Relaxed structures: Au2Zn2In

In Au2Zn2In, one In atom in 5 was replaced by Ge, Sn or Pb. All runs used one cell of 25 atoms, in which the atoms and the lattice relaxed.

Au2Zn2In (I4/mmm), relaxed in HSE06:
{"group": "I4/mmm", "cell": {"a": 3.747, "c": 13.286}, "sites": [["Au", "4e", 0, 0, 0.3934], ["In", "2a", 0, 0, 0], ["Zn", "4d", 0, 0.5, 0.25]]}

Ge substituting for In in Au2Zn2In (I4/mmm), 1 in 5, relaxed in r2SCAN:
{"group": "I4/m", "cell": {"a": 8.32, "c": 13.15}, "sites": [["Au", "4e", 0, 0, 0.3937], ["Au", "16i", 0.0977, 0.7046, 0.1073], ["Ge", "2a", 0, 0, 0], ["In", "8h", 0.1008, 0.698, 0.5], ["Zn", "4d", 0, 0.5, 0.25], ["Zn", "16i", 0.1, 0.2005, 0.2518]]}

Ge substituting for In in Au2Zn2In (I4/mmm), 1 in 5, relaxed in PBEsol:
{"group": "I4/m", "cell": {"a": 8.227, "c": 13.126}, "sites": [["Au", "4e", 0, 0, 0.3945], ["Au", "16i", 0.0978, 0.7054, 0.1064], ["Ge", "2a", 0, 0, 0], ["In", "8h", 0.0997, 0.698, 0.5], ["Zn", "4d", 0, 0.5, 0.25], ["Zn", "16i", 0.0999, 0.2006, 0.2519]]}

Ge substituting for In in Au2Zn2In (I4/mmm), 1 in 5, relaxed in HSE06:
{"group": "I4/m", "cell": {"a": 8.353, "c": 13.254}, "sites": [["Au", "4e", 0, 0, 0.3944], ["Au", "16i", 0.0977, 0.7038, 0.1065], ["Ge", "2a", 0, 0, 0], ["In", "8h", 0.1017, 0.6983, 0.5], ["Zn", "4d", 0, 0.5, 0.25], ["Zn", "16i", 0.1, 0.2003, 0.2514]]}

Sn substituting for In in Au2Zn2In (I4/mmm), 1 in 5, relaxed in r2SCAN:
{"group": "I4/m", "cell": {"a": 8.383, "c": 13.138}, "sites": [["Au", "4e", 0, 0, 0.3921], ["Au", "16i", 0.102, 0.696, 0.1078], ["In", "8h", 0.1022, 0.7004, 0.5], ["Sn", "2a", 0, 0, 0], ["Zn", "4d", 0, 0.5, 0.25], ["Zn", "16i", 0.0994, 0.1996, 0.2482]]}

Sn substituting for In in Au2Zn2In (I4/mmm), 1 in 5, relaxed in PBEsol:
{"group": "I4/m", "cell": {"a": 8.288, "c": 13.114}, "sites": [["Au", "4e", 0, 0, 0.3926], ["Au", "16i", 0.1024, 0.6942, 0.1069], ["In", "8h", 0.1035, 0.701, 0.5], ["Sn", "2a", 0, 0, 0], ["Zn", "4d", 0, 0.5, 0.25], ["Zn", "16i", 0.0995, 0.1994, 0.2473]]}

Sn substituting for In in Au2Zn2In (I4/mmm), 1 in 5, relaxed in HSE06:
{"group": "I4/m", "cell": {"a": 8.414, "c": 13.244}, "sites": [["Au", "4e", 0, 0, 0.3925], ["Au", "16i", 0.1025, 0.6938, 0.1069], ["In", "8h", 0.1042, 0.7009, 0.5], ["Sn", "2a", 0, 0, 0], ["Zn", "4d", 0, 0.5, 0.25], ["Zn", "16i", 0.0994, 0.1995, 0.2471]]}

Pb substituting for In in Au2Zn2In (I4/mmm), 1 in 5, relaxed in r2SCAN:
{"group": "I4/m", "cell": {"a": 8.413, "c": 13.139}, "sites": [["Au", "4e", 0, 0, 0.3898], ["Au", "16i", 0.1091, 0.6839, 0.1081], ["In", "8h", 0.1086, 0.7016, 0.5], ["Pb", "2a", 0, 0, 0], ["Zn", "4d", 0, 0.5, 0.25], ["Zn", "16i", 0.0982, 0.1985, 0.2422]]}

Pb substituting for In in Au2Zn2In (I4/mmm), 1 in 5, relaxed in PBEsol:
{"group": "I4/m", "cell": {"a": 8.311, "c": 13.114}, "sites": [["Au", "4e", 0, 0, 0.3906], ["Au", "16i", 0.1081, 0.6823, 0.107], ["In", "8h", 0.11, 0.7024, 0.5], ["Pb", "2a", 0, 0, 0], ["Zn", "4d", 0, 0.5, 0.25], ["Zn", "16i", 0.099, 0.1984, 0.2419]]}

Pb substituting for In in Au2Zn2In (I4/mmm), 1 in 5, relaxed in HSE06:
{"group": "I4/m", "cell": {"a": 8.435, "c": 13.257}, "sites": [["Au", "4e", 0, 0, 0.3899], ["Au", "16i", 0.1093, 0.681, 0.107], ["In", "8h", 0.1114, 0.7022, 0.5], ["Pb", "2a", 0, 0, 0], ["Zn", "4d", 0, 0.5, 0.25], ["Zn", "16i", 0.0988, 0.1989, 0.2407]]}
